Relaxed structures: NbPd8

In NbPd8, a fraction x of the Pd atoms was replaced by Au. Every composition used one cell of 9 atoms with 8 of these sites, and the atoms and the lattice relaxed.

NbPd8 (I4/mmm), relaxed in PBEsol (Quantum ESPRESSO):
{"group": "I4/mmm", "cell": {"a": 8.248, "c": 3.905}, "sites": [["Nb", "2a", 0, 0, 0], ["Pd", "8h", 0.164, 0.164, 0.5], ["Pd", "8i", 0, 0.3301, 0]]}

NbPd6Au2 (Immm), relaxed in PBEsol (Quantum ESPRESSO):
{"group": "Immm", "cell": {"a": 3.894, "b": 8.353, "c": 8.447}, "sites": [["Au", "4i", 0, 0, 0.3326], ["Nb", "2a", 0, 0, 0], ["Pd", "4g", 0, 0.3267, 0], ["Pd", "8l", 0, 0.3376, 0.3387]]}

NbPd3Au5 (Imm2), relaxed in PBEsol (Quantum ESPRESSO):
{"group": "Imm2", "cell": {"a": 3.943, "b": 8.647, "c": 8.511}, "sites": [["Au", "2a", 0, 0, 0.3309], ["Au", "4d", 0, 0.3319, 0.0021], ["Au", "4d", 0, 0.3351, 0.3342], ["Nb", "2a", 0, 0, 0.003], ["Pd", "2a", 0, 0, 0.6779], ["Pd", "4d", 0, 0.3415, 0.6579]]}

NbPdAu7 (Imm2), relaxed in PBEsol (Quantum ESPRESSO):
{"group": "Imm2", "cell": {"a": 4.008, "b": 8.641, "c": 8.705}, "sites": [["Au", "2a", 0, 0, 0.3319], ["Au", "4d", 0, 0.3336, 0.0035], ["Au", "4d", 0, 0.3353, 0.3351], ["Au", "4d", 0, 0.3372, 0.6601], ["Nb", "2a", 0, 0, 0.9921], ["Pd", "2a", 0, 0, 0.6787]]}

NbAu8 (I4/mmm), relaxed in PBEsol (Quantum ESPRESSO):
{"group": "I4/mmm", "cell": {"a": 8.838, "c": 3.932}, "sites": [["Au", "8h", 0.1624, 0.1624, 0.5], ["Au", "8i", 0, 0.3303, 0], ["Nb", "2a", 0, 0, 0]]}
